Computed properties of In2SeSH2 (Pm)

In2SeSH2 was built from GaSH (P1) by replacing Ga by In, then making a 2 + 2 superlattice of S and Se (010) planes (on the ordered crystal's own axes).

Structure relaxed by HSE06+D3 in the program VASP. Relaxed separately: r2SCAN+D3(BJ) (VASP) and the machine-learned potential PET-OMAD-S+D3(BJ).

Computing times, on virtual CPUs of a shared Intel Xeon server
Method | k-points | One run
HSE06+D3 (VASP) | 4×4×1 | 6.4 min on 8 CPUs
r2SCAN+D3(BJ) (VASP) | 8×8×1 | 3.6 min on 4 CPUs
MS0 (VASP) | 8×8×1 | 6.5 min on 2 CPUs
M05 (VASP) | 4×4×1 | 6 min on 16 CPUs
PET-OMAD-S+D3(BJ) | n/a | under 1 s on 1 CPU
One run is the wall time to compute the 12-atom cell from scratch, at fixed geometry with those k-points, plus any analysis of its bands, orbitals and charges, which differs between methods. Semilocal runs correct the energies, forces and stresses of HSE06+D3 (VASP) for a coarse k-mesh, and a single run's time leaves them out.

The formation energy's elemental references include the S8 molecule. HSE06+D3 (VASP): In tests on layered crystals, this functional mostly had a layer's own lattice within 1%, but put the layers 2 to 3% too far apart. The HSE06+D3 k-mesh is coarse, which can put its gap about 0.05 eV off.

data_In2SeSH2
_symmetry_space_group_name_H-M 'Pm'
_symmetry_Int_Tables_number 6
_cell_length_a 3.944
_cell_length_b 21.261
_cell_length_c 3.945
_cell_angle_alpha 90
_cell_angle_beta 119.98
_cell_angle_gamma 90
loop_
_atom_site_label
_atom_site_fract_x
_atom_site_fract_y
_atom_site_fract_z
H1 0.0794 0 0.0966
H2 0.0809 0.5 0.0899
H3 0.9271 0 0.885
H4 0.9283 0.5 0.8784
Se1 0.6686 0.1301 0.3385
S1 0.6685 0.3746 0.3384
In1 0.002 0.1911 0.005
In2 0.0019 0.3223 0.0048

Band gap (eV): HSE06+D3 gives 2.41, r2SCAN+D3(BJ) gives 2.00
Formation energy (eV/atom): r2SCAN+D3(BJ) gives −0.453, PET-OMAD-S+D3(BJ) gives −0.311
Volume per atom (Å³): HSE06+D3 gives 23.88, r2SCAN+D3(BJ) gives 23.30, PET-OMAD-S+D3(BJ) gives 20.91
Harmonic-mean electron mass (m_e): HSE06+D3 gives 0.289, r2SCAN+D3(BJ) gives 0.298

In HSE06+D3 the gap is nearly direct in this ordered cell. M05 typically makes a semiconductor's gap 0.8 eV too wide. The hybrid M05 in the program VASP disagrees on the band gap, giving 3.25 eV.

At 0 K, PET-OMAD-S+D3(BJ) finds it unstable, with imaginary vibration at the zone centre (down to 37i cm⁻¹).